Relaxed structures: UB2

In UB2, one U atom in 12 was replaced by Nb or La. All runs used one cell of 36 atoms, in which the atoms and the lattice relaxed.

UB2 (P6/mmm), relaxed in PBEsol+SOC:
{"group": "P6/mmm", "cell": {"a": 3.066, "c": 3.965}, "sites": [["B", "2d", "1/3", "2/3", 0.5], ["U", "1a", 0, 0, 0]]}

UB2 (P6/mmm), relaxed in r2SCAN+SOC:
{"group": "P6/mmm", "cell": {"a": 3.089, "c": 4.002}, "sites": [["B", "2d", "1/3", "2/3", 0.5], ["U", "1a", 0, 0, 0]]}

UB2 (P6/mmm), relaxed in HSE06:
{"group": "P6/mmm", "cell": {"a": 3.087, "c": 3.933}, "sites": [["B", "2d", "1/3", "2/3", 0.5], ["U", "1a", 0, 0, 0]]}

UB2 (P6/mmm), relaxed in HISS:
{"group": "P6/mmm", "cell": {"a": 3.1, "c": 3.891}, "sites": [["B", "2d", "1/3", "2/3", 0.5], ["U", "1a", 0, 0, 0]]}

Nb substituting for U in UB2 (P6/mmm), 1 in 12, relaxed in r2SCAN:
{"group": "R-3m", "cell": {"a": 10.677, "c": 11.914}, "sites": [["B", "18g", 0, 0.1659, 0.5], ["B", "18g", 0, 0.3331, 0.5], ["B", "36i", 0.0005, 0.1661, 0.1593], ["Nb", "3a", 0, 0, 0], ["U", "6c", 0, 0, 0.3307], ["U", "9e", 0, 0.5, 0], ["U", "18h", 0.0107, 0.5054, 0.3354]]}

Nb substituting for U in UB2 (P6/mmm), 1 in 12, relaxed in PBEsol:
{"group": "R-3m", "cell": {"a": 10.609, "c": 11.792}, "sites": [["B", "18g", 0, 0.1657, 0.5], ["B", "18g", 0, 0.333, 0.5], ["B", "36i", 0.0005, 0.1663, 0.1585], ["Nb", "3a", 0, 0, 0], ["U", "6c", 0, 0, 0.33], ["U", "9e", 0, 0.5, 0], ["U", "18h", 0.0124, 0.5062, 0.3355]]}

Nb substituting for U in UB2 (P6/mmm), 1 in 12, relaxed in PBEsol+SOC:
{"group": "R-3m", "cell": {"a": 10.644, "c": 11.742}, "sites": [["B", "18g", 0, 0.1658, 0.5], ["B", "18g", 0, 0.333, 0.5], ["B", "36i", 0.0005, 0.1662, 0.1594], ["Nb", "3a", 0, 0, 0], ["U", "6c", 0, 0, 0.3305], ["U", "9e", 0, 0.5, 0], ["U", "18h", 0.0101, 0.505, 0.3352]]}

Nb substituting for U in UB2 (P6/mmm), 1 in 12, relaxed in r2SCAN+SOC:
{"group": "R-3m", "cell": {"a": 10.717, "c": 11.863}, "sites": [["B", "18g", 0, 0.1659, 0.5], ["B", "18g", 0, 0.3332, 0.5], ["B", "36i", 0.0004, 0.166, 0.1603], ["Nb", "3a", 0, 0, 0], ["U", "6c", 0, 0, 0.3311], ["U", "9e", 0, 0.5, 0], ["U", "18h", 0.0083, 0.5041, 0.3351]]}

Nb substituting for U in UB2 (P6/mmm), 1 in 12, relaxed in HSE06:
{"group": "R-3m", "cell": {"a": 10.689, "c": 11.683}, "sites": [["B", "18g", 0, 0.166, 0.5], ["B", "18g", 0, 0.3332, 0.5], ["B", "36i", 0.0003, 0.166, 0.1601], ["Nb", "3a", 0, 0, 0], ["U", "6c", 0, 0, 0.3312], ["U", "9e", 0, 0.5, 0], ["U", "18h", 0.0085, 0.5042, 0.3353]]}

Nb substituting for U in UB2 (P6/mmm), 1 in 12, relaxed in HISS:
{"group": "R-3m", "cell": {"a": 10.739, "c": 11.562}, "sites": [["B", "18g", 0, 0.1662, 0.5], ["B", "18g", 0, 0.3333, 0.5], ["B", "36i", 0.0002, 0.1658, 0.1615], ["Nb", "3a", 0, 0, 0], ["U", "6c", 0, 0, 0.3323], ["U", "9e", 0, 0.5, 0], ["U", "18h", 0.0051, 0.5026, 0.3349]]}

La substituting for U in UB2 (P6/mmm), 1 in 12, relaxed in r2SCAN:
{"group": "R-3m", "cell": {"a": 10.717, "c": 12.146}, "sites": [["B", "18g", 0, 0.1667, 0.5], ["B", "18g", 0, 0.3328, 0.5], ["B", "36i", 0.0001, 0.1689, 0.8301], ["La", "3a", 0, 0, 0], ["U", "6c", 0, 0, 0.3342], ["U", "9e", 0, 0.5, 0], ["U", "18h", 0.0026, 0.5013, 0.3337]]}

La substituting for U in UB2 (P6/mmm), 1 in 12, relaxed in PBEsol:
{"group": "R-3m", "cell": {"a": 10.634, "c": 12.029}, "sites": [["B", "18g", 0, 0.1666, 0.5], ["B", "18g", 0, 0.3328, 0.5], ["B", "36i", 0.0001, 0.1687, 0.8303], ["La", "3a", 0, 0, 0], ["U", "6c", 0, 0, 0.334], ["U", "9e", 0, 0.5, 0], ["U", "18h", 0.0027, 0.5013, 0.3336]]}

La substituting for U in UB2 (P6/mmm), 1 in 12, relaxed in PBEsol+SOC:
{"group": "R-3m", "cell": {"a": 10.675, "c": 11.971}, "sites": [["B", "18g", 0, 0.1666, 0.5], ["B", "18g", 0, 0.3328, 0.5], ["B", "36i", 0.0001, 0.1688, 0.83], ["La", "3a", 0, 0, 0], ["U", "6c", 0, 0, 0.3342], ["U", "9e", 0, 0.5, 0], ["U", "18h", 0.0016, 0.5008, 0.3334]]}

La substituting for U in UB2 (P6/mmm), 1 in 12, relaxed in r2SCAN+SOC:
{"group": "R-3m", "cell": {"a": 10.76, "c": 12.091}, "sites": [["B", "18g", 0, 0.1667, 0.5], ["B", "18g", 0, 0.3328, 0.5], ["B", "36i", 0.0001, 0.1691, 0.8296], ["La", "3a", 0, 0, 0], ["U", "6c", 0, 0, 0.3344], ["U", "9e", 0, 0.5, 0], ["U", "18h", 0.0014, 0.5007, 0.3335]]}

La substituting for U in UB2 (P6/mmm), 1 in 12, relaxed in HSE06:
{"group": "R-3m", "cell": {"a": 10.747, "c": 11.887}, "sites": [["B", "18g", 0, 0.1669, 0.5], ["B", "18g", 0, 0.3328, 0.5], ["B", "36i", 0.0002, 0.1693, 0.8299], ["La", "3a", 0, 0, 0], ["U", "6c", 0, 0, 0.3347], ["U", "9e", 0, 0.5, 0], ["U", "18h", 0.0013, 0.5006, 0.3339]]}

La substituting for U in UB2 (P6/mmm), 1 in 12, relaxed in HISS:
{"group": "R-3m", "cell": {"a": 10.789, "c": 11.772}, "sites": [["B", "18g", 0, 0.167, 0.5], ["B", "18g", 0, 0.3329, 0.5], ["B", "36i", 0.0003, 0.1694, 0.8297], ["La", "3a", 0, 0, 0], ["U", "6c", 0, 0, 0.3353], ["U", "9e", 0, 0.5, 0], ["U", "18h", 0.0006, 0.5003, 0.3338]]}
